Relaxed structures: LiCu3O2

One point defect at a time was put into LiCu3O2: Li vacancy; O interstitial. The perfect cell has 24 atoms. Its lattice was held, and the atoms relaxed.

LiCu3O2 (R-3m), relaxed in PBEsol (Quantum ESPRESSO):
{"group": "R-3m", "cell": {"a": 5.912, "c": 7.351}, "sites": [["Cu", "9e", 0, 0.5, 0], ["Li", "3a", 0, 0, 0], ["O", "6c", 0, 0, 0.2456]]}

LiCu3O2 (R-3m), relaxed in vdW-DF-cx (SIESTA):
{"group": "R-3m", "cell": {"a": 5.917, "c": 7.545}, "sites": [["Cu", "9e", 0, 0.5, 0], ["Li", "3a", 0, 0, 0], ["O", "6c", 0, 0, 0.2414]]}

A neutral Li vacancy in LiCu3O2 (R-3m), 24-atom cell, relaxed in PBEsol (Quantum ESPRESSO):
{"group": "R-3m", "cell": {"a": 11.825, "c": 7.351}, "sites": [["Cu", "18f", 0, 0.2496, 0], ["Cu", "18h", 0.0819, 0.1638, 0.6768], ["Li", "9e", 0, 0.5, 0], ["O", "6c", 0, 0, 0.2303], ["O", "18h", 0.0034, 0.5017, 0.2496]]}

A neutral Li vacancy in LiCu3O2 (R-3m), 24-atom cell, relaxed in vdW-DF-cx (SIESTA):
{"group": "R-3m", "cell": {"a": 11.834, "c": 7.545}, "sites": [["Cu", "18f", 0, 0.2493, 0], ["Cu", "18h", 0.0813, 0.1626, 0.6842], ["Li", "9e", 0, 0.5, 0], ["O", "6c", 0, 0, 0.2126], ["O", "18h", 0.0061, 0.503, 0.2471]]}

A neutral O interstitial in LiCu3O2 (R-3m), 24-atom cell, relaxed in PBEsol (Quantum ESPRESSO):
25
Lattice="5.9123 3.4135 -2.4502 -5.9123 3.4135 -2.4502 0 6.827 2.4502" pbc="T T T"
O 0.367 6.743 -3.166
Cu 0.147 8.576 -2.801
Cu -1.218 5.989 -2.505
Cu 2.975 3.4 -2.338
Cu -2.955 3.635 -2.328
Cu 1.691 5.893 -2.244
O -0.118 10.333 -2.199
Li -2.457 8.483 -2.061
O -2.842 5.392 -1.819
O 3.143 5.035 -1.507
O -0.737 8.104 -1.225
O -0.02 3.21 -0.944
O 2.664 8.57 -0.631
Li -0.206 9.783 -0.389
O -2.978 8.682 -0.252
Cu -0.037 4.896 -0.207
Cu 1.48 2.537 -0.112
Cu 4.242 7.79 -0.122
Cu -1.405 2.433 0
Li -2.935 5.083 0
Cu -4.491 7.778 0
Li -5.879 10.183 0
Cu 1.335 7.462 0.055
Cu -1.588 7.575 0.351
O -0.11 6.467 0.716

A neutral O interstitial in LiCu3O2 (R-3m), 24-atom cell, relaxed in vdW-DF-cx (SIESTA):
25
Lattice="5.9169 3.4161 -2.5149 -5.9169 3.4161 -2.5149 0 6.8323 2.5149" pbc="T T T"
O 0.487 6.769 -3.297
Cu 0.164 8.598 -2.882
Cu -1.122 6.054 -2.534
Cu 2.946 3.394 -2.387
Cu -2.925 3.713 -2.383
Cu 1.745 5.891 -2.272
O -0.168 10.365 -2.262
Li -2.467 8.446 -2.08
O -2.8 5.491 -1.838
O 3.19 5.013 -1.485
O -0.675 8.001 -1.257
O -0.02 3.16 -1.03
O 2.561 8.586 -0.677
Li -0.163 9.776 -0.435
O -2.975 8.744 -0.253
Cu -0.058 4.85 -0.243
Cu 1.505 2.562 -0.128
Cu 4.164 7.806 -0.131
Cu -1.392 2.411 0
Li -2.953 5.114 0
Cu 1.235 7.414 0.019
Cu -4.522 7.832 0
Li -5.9 10.218 0
Cu -1.611 7.573 0.367
O -0.189 6.379 0.783
